Crystal record: InCuSSe (C2/m)

This crystal was modelled from ScCuSSe (C2/m; itself a constructed crystal) by replacing Sc by In.

VASP relaxed the cell in r2SCAN, with PBE PAW potentials (S, Cu, Se, In_d), a 500 eV cutoff, Gaussian smearing of 0.1 eV. A copy was also relaxed with PBEsol (GPAW) and the machine-learned potential PET-OMAD-S.

Computing times, on virtual CPUs of a shared Intel Xeon server
Method | k-points | One run
r2SCAN (VASP) | 10×7×10 | not given
r2SCAN (GPAW) | 10×7×10 | 8.9 min on 8 CPUs
PBEsol (GPAW) | 10×7×10 | 3.9 min on 8 CPUs
PET-OMAD-S | n/a | under 1 s on 1 CPU
One run is the wall time to compute the 8-atom cell from scratch, at fixed geometry with those k-points, plus any analysis of its bands, orbitals and charges, which differs between methods.

An atom moved by 1.2 Å as the cell relaxed, so its bonds may not be those that it was built with. The cell's proportions changed by 43% as it relaxed. A machine-learned potential finds that this structure, once disturbed, distorts and gains at least 59 meV per atom. The formation energy's elemental references include the S8 molecule. The density of states is a broadened average over interpolated bands, and can be 20% or more from the value at the Fermi level itself.

The crystal is monoclinic (C2/m). Its primitive cell in POSCAR format:
InCuSSe
1.0
0 3.947 0
-1.9633 0 6.7735
6.288 -1.9735 0.7863
S In Cu Se
2 2 2 2
Direct
0.3624 0.6369 0.7249
0.6376 0.3631 0.2751
0.2939 0.2833 0.5877
0.7061 0.7167 0.4123
0.0815 0.2221 0.1629
0.9185 0.7779 0.8371
0.1138 0.8768 0.2276
0.8862 0.1232 0.7724

Property | r2SCAN | PBEsol | PET-OMAD-S
Band gap (eV) | 0.23 | 0.00 | n/a
Formation energy (eV/atom) | −0.511 | −0.388 | −0.376
Volume per atom (Å³) | 21.78 | 21.33 | 21.33
Density of states at E_F (states/eV per atom) | n/a | 0.06 | n/a

The hybrid HSE06 in the program VASP has no result, as it relaxes the crystal to another structure.

A sample of this composition has been made, with a cell that fits I-42d (Valencia-Gálvez et al., 2016).

At 0 K, PET-OMAD-S finds it unstable against strain.